Relaxed structures: Ga5AlN6

In Ga5AlN6, every Al atom was replaced by Sc or In. Each began in the structure of Ga5AlN6, and the atoms and the lattice relaxed within its symmetry.

Ga5AlN6 (Pmm2), relaxed in r2SCAN (VASP):
{"group": "Pmm2", "cell": {"a": 3.17, "b": 9.511, "c": 4.482}, "sites": [["Al", "1d", 0.5, 0.5, 0.5002], ["Ga", "1a", 0, 0, 0.0004], ["Ga", "2g", 0, 0.3359, 0.9998], ["Ga", "2h", 0.5, 0.1684, 0.4998], ["N", "1b", 0, 0.5, 0.7347], ["N", "1c", 0.5, 0, 0.2519], ["N", "2g", 0, 0.1677, 0.752], ["N", "2h", 0.5, 0.3385, 0.2548]]}

Ga5AlN6 (Pmm2), relaxed in PBEsol (VASP):
{"group": "Pmm2", "cell": {"a": 3.166, "b": 9.498, "c": 4.474}, "sites": [["Al", "1d", 0.5, 0.5, 0.5003], ["Ga", "1a", 0, 0, 0.0003], ["Ga", "2g", 0, 0.3356, 0.9999], ["Ga", "2h", 0.5, 0.1681, 0.4999], ["N", "1b", 0, 0.5, 0.7366], ["N", "1c", 0.5, 0, 0.2517], ["N", "2g", 0, 0.1675, 0.7517], ["N", "2h", 0.5, 0.3378, 0.2541]]}

Ga5ScN6 (Pmm2), relaxed in PBEsol (VASP):
{"group": "Pmm2", "cell": {"a": 3.219, "b": 9.718, "c": 4.536}, "sites": [["Ga", "1a", 0, 0, 0.9983], ["Ga", "2g", 0, 0.3263, 0.001], ["Ga", "2h", 0.5, 0.162, 0.4979], ["N", "1b", 0, 0.5, 0.7794], ["N", "1c", 0.5, 0, 0.2455], ["N", "2g", 0, 0.1637, 0.7451], ["N", "2h", 0.5, 0.3222, 0.2442], ["Sc", "1d", 0.5, 0.5, 0.5005]]}

Ga5InN6 (Pmm2), relaxed in r2SCAN (VASP):
{"group": "Pmm2", "cell": {"a": 3.236, "b": 9.76, "c": 4.584}, "sites": [["Ga", "1a", 0, 0, 0.9972], ["Ga", "2g", 0, 0.3246, 0.0009], ["Ga", "2h", 0.5, 0.1608, 0.4979], ["In", "1d", 0.5, 0.5, 0.4987], ["N", "1b", 0, 0.5, 0.7978], ["N", "1c", 0.5, 0, 0.2435], ["N", "2g", 0, 0.1632, 0.7434], ["N", "2h", 0.5, 0.3179, 0.2393]]}

Ga5InN6 (Pmm2), relaxed in PBEsol (VASP):
{"group": "Pmm2", "cell": {"a": 3.229, "b": 9.737, "c": 4.573}, "sites": [["Ga", "1a", 0, 0, 0.9977], ["Ga", "2g", 0, 0.3246, 0.0006], ["Ga", "2h", 0.5, 0.1607, 0.4983], ["In", "1d", 0.5, 0.5, 0.4981], ["N", "1b", 0, 0.5, 0.7976], ["N", "1c", 0.5, 0, 0.2436], ["N", "2g", 0, 0.1631, 0.7435], ["N", "2h", 0.5, 0.3177, 0.2391]]}

Ga5ScN6 (Pmm2), held on the lattice of Ga5AlN6, relaxed in r2SCAN (VASP):
{"group": "Pmm2", "cell": {"a": 3.17, "b": 9.511, "c": 4.482}, "sites": [["Ga", "1a", 0, 0, 0.9992], ["Ga", "2g", 0, 0.3262, 0.0011], ["Ga", "2h", 0.5, 0.1619, 0.499], ["N", "1b", 0, 0.5, 0.7813], ["N", "1c", 0.5, 0, 0.2447], ["N", "2g", 0, 0.1636, 0.7444], ["N", "2h", 0.5, 0.3216, 0.2427], ["Sc", "1d", 0.5, 0.5, 0.5002]]}

Ga5ScN6 (Pmm2), held on the lattice of Ga5AlN6, relaxed in PBEsol (VASP):
{"group": "Pmm2", "cell": {"a": 3.166, "b": 9.498, "c": 4.474}, "sites": [["Ga", "1a", 0, 0, 0.9995], ["Ga", "2g", 0, 0.3265, 0.001], ["Ga", "2h", 0.5, 0.1621, 0.4993], ["N", "1b", 0, 0.5, 0.7797], ["N", "1c", 0.5, 0, 0.2451], ["N", "2g", 0, 0.1637, 0.7447], ["N", "2h", 0.5, 0.322, 0.2429], ["Sc", "1d", 0.5, 0.5, 0.4999]]}
